Relaxed structures: RuNi3Ge3Si

Biaxial strain was applied to RuNi3Ge3Si in the (001) plane. Positive strain is tensile. Indices refer to the conventional cell of the ordered crystal (Pm). The atoms and the rest of the lattice relaxed, so that the only stress is the imposed one.

RuNi3Ge3Si (Pm), relaxed in PBE (VASP):
{"group": "Pm", "cell": {"a": 5.608, "b": 3.186, "c": 6.149, "beta": 90.27}, "sites": [["Ge", "1a", 0.189, 0, 0.4198], ["Ge", "1a", 0.6873, 0, 0.0707], ["Ge", "1b", 0.8141, 0.5, 0.5692], ["Ni", "1a", 0.0111, 0, 0.8186], ["Ni", "1b", 0.0004, 0.5, 0.1861], ["Ni", "1b", 0.4962, 0.5, 0.3004], ["Ru", "1a", 0.4955, 0, 0.6956], ["Si", "1b", 0.3064, 0.5, 0.9396]]}

RuNi3Ge3Si (Pm), -2.4% biaxial strain in the (001) plane, relaxed in PBEsol (GPAW):
{"group": "Pm", "cell": {"a": 5.408, "b": 3.067, "c": 6.211, "beta": 90.42}, "sites": [["Ge", "1a", 0.1902, 0, 0.4221], ["Ge", "1a", 0.687, 0, 0.0674], ["Ge", "1b", 0.8166, 0.5, 0.5648], ["Ni", "1a", 0.0079, 0, 0.8167], ["Ni", "1b", 0.4981, 0.5, 0.3003], ["Ni", "1b", 0.9989, 0.5, 0.1884], ["Ru", "1a", 0.4964, 0, 0.6974], ["Si", "1b", 0.3049, 0.5, 0.943]]}

RuNi3Ge3Si (Pm), -2.4% biaxial strain in the (001) plane, relaxed in PBE (VASP):
{"group": "Pm", "cell": {"a": 5.473, "b": 3.11, "c": 6.299, "beta": 90.42}, "sites": [["Ge", "1a", 0.1904, 0, 0.4228], ["Ge", "1a", 0.6874, 0, 0.0672], ["Ge", "1b", 0.8147, 0.5, 0.5655], ["Ni", "1a", 0.0083, 0, 0.8169], ["Ni", "1b", 0.0012, 0.5, 0.1878], ["Ni", "1b", 0.4981, 0.5, 0.2991], ["Ru", "1a", 0.495, 0, 0.6989], ["Si", "1b", 0.3049, 0.5, 0.9419]]}

RuNi3Ge3Si (Pm), -1.2% biaxial strain in the (001) plane, relaxed in PBEsol (GPAW):
{"group": "Pm", "cell": {"a": 5.475, "b": 3.104, "c": 6.133, "beta": 90.35}, "sites": [["Ge", "1a", 0.1894, 0, 0.4205], ["Ge", "1a", 0.6867, 0, 0.0692], ["Ge", "1b", 0.8166, 0.5, 0.5667], ["Ni", "1a", 0.0093, 0, 0.8177], ["Ni", "1b", 0.4971, 0.5, 0.3011], ["Ni", "1b", 0.9983, 0.5, 0.1873], ["Ru", "1a", 0.4969, 0, 0.6956], ["Si", "1b", 0.3057, 0.5, 0.9418]]}

RuNi3Ge3Si (Pm), -1.2% biaxial strain in the (001) plane, relaxed in PBE (VASP):
{"group": "Pm", "cell": {"a": 5.54, "b": 3.149, "c": 6.221, "beta": 90.34}, "sites": [["Ge", "1a", 0.1896, 0, 0.4213], ["Ge", "1a", 0.6872, 0, 0.069], ["Ge", "1b", 0.8145, 0.5, 0.5674], ["Ni", "1a", 0.0098, 0, 0.8178], ["Ni", "1b", 0.0007, 0.5, 0.1868], ["Ni", "1b", 0.497, 0.5, 0.2999], ["Ru", "1a", 0.4953, 0, 0.6971], ["Si", "1b", 0.3058, 0.5, 0.9408]]}

RuNi3Ge3Si (Pm), +1.2% biaxial strain in the (001) plane, relaxed in PBEsol (GPAW):
{"group": "Pm", "cell": {"a": 5.608, "b": 3.18, "c": 5.992, "beta": 90.22}, "sites": [["Ge", "1a", 0.1884, 0, 0.4176], ["Ge", "1a", 0.6869, 0, 0.0728], ["Ge", "1b", 0.8158, 0.5, 0.5705], ["Ni", "1a", 0.0116, 0, 0.8192], ["Ni", "1b", 0.4955, 0.5, 0.3021], ["Ni", "1b", 0.9977, 0.5, 0.1857], ["Ru", "1a", 0.4975, 0, 0.6927], ["Si", "1b", 0.3066, 0.5, 0.9393]]}

RuNi3Ge3Si (Pm), +1.2% biaxial strain in the (001) plane, relaxed in PBE (VASP):
{"group": "Pm", "cell": {"a": 5.675, "b": 3.225, "c": 6.081, "beta": 90.2}, "sites": [["Ge", "1a", 0.1886, 0, 0.4184], ["Ge", "1a", 0.6874, 0, 0.0724], ["Ge", "1b", 0.8136, 0.5, 0.5711], ["Ni", "1a", 0.0122, 0, 0.8192], ["Ni", "1b", 0.0003, 0.5, 0.1855], ["Ni", "1b", 0.4955, 0.5, 0.3008], ["Ru", "1a", 0.4956, 0, 0.6942], ["Si", "1b", 0.3068, 0.5, 0.9384]]}

RuNi3Ge3Si (Pm), +2.4% biaxial strain in the (001) plane, relaxed in PBEsol (GPAW):
{"group": "Pm", "cell": {"a": 5.674, "b": 3.217, "c": 5.925, "beta": 90.16}, "sites": [["Ge", "1a", 0.1881, 0, 0.4161], ["Ge", "1a", 0.6872, 0, 0.0748], ["Ge", "1b", 0.8152, 0.5, 0.5724], ["Ni", "1a", 0.0125, 0, 0.8197], ["Ni", "1b", 0.4949, 0.5, 0.3025], ["Ni", "1b", 0.9977, 0.5, 0.185], ["Ru", "1a", 0.4976, 0, 0.6915], ["Si", "1b", 0.3067, 0.5, 0.938]]}

RuNi3Ge3Si (Pm), +2.4% biaxial strain in the (001) plane, relaxed in PBE (VASP):
{"group": "Pm", "cell": {"a": 5.742, "b": 3.263, "c": 6.014, "beta": 90.13}, "sites": [["Ge", "1a", 0.1884, 0, 0.4169], ["Ge", "1a", 0.6878, 0, 0.0743], ["Ge", "1b", 0.8129, 0.5, 0.5731], ["Ni", "1a", 0.0132, 0, 0.8196], ["Ni", "1b", 0.0004, 0.5, 0.1848], ["Ni", "1b", 0.4949, 0.5, 0.3012], ["Ru", "1a", 0.4956, 0, 0.6931], ["Si", "1b", 0.307, 0.5, 0.9371]]}

RuNi3Ge3Si (Pm), +2.4% biaxial strain in the (001) plane, other dimensions held, relaxed in PBEsol (GPAW):
{"group": "Pm", "cell": {"a": 5.674, "b": 3.217, "c": 6.06, "beta": 90.29}, "sites": [["Ge", "1a", 0.1898, 0, 0.4179], ["Ge", "1a", 0.6878, 0, 0.0726], ["Ge", "1b", 0.8133, 0.5, 0.5714], ["Ni", "1a", 0.0107, 0, 0.819], ["Ni", "1b", 0.0001, 0.5, 0.1867], ["Ni", "1b", 0.4964, 0.5, 0.3008], ["Ru", "1a", 0.4962, 0, 0.6935], ["Si", "1b", 0.3057, 0.5, 0.9381]]}

RuNi3Ge3Si (Pm), +2.4% biaxial strain in the (001) plane, other dimensions held, relaxed in PBE (VASP):
{"group": "Pm", "cell": {"a": 5.742, "b": 3.263, "c": 6.149, "beta": 90.27}, "sites": [["Ge", "1a", 0.19, 0, 0.4187], ["Ge", "1a", 0.6883, 0, 0.0722], ["Ge", "1b", 0.8109, 0.5, 0.5721], ["Ni", "1a", 0.0114, 0, 0.819], ["Ni", "1b", 0.0031, 0.5, 0.1863], ["Ni", "1b", 0.4964, 0.5, 0.2995], ["Ru", "1a", 0.494, 0, 0.6951], ["Si", "1b", 0.306, 0.5, 0.9371]]}
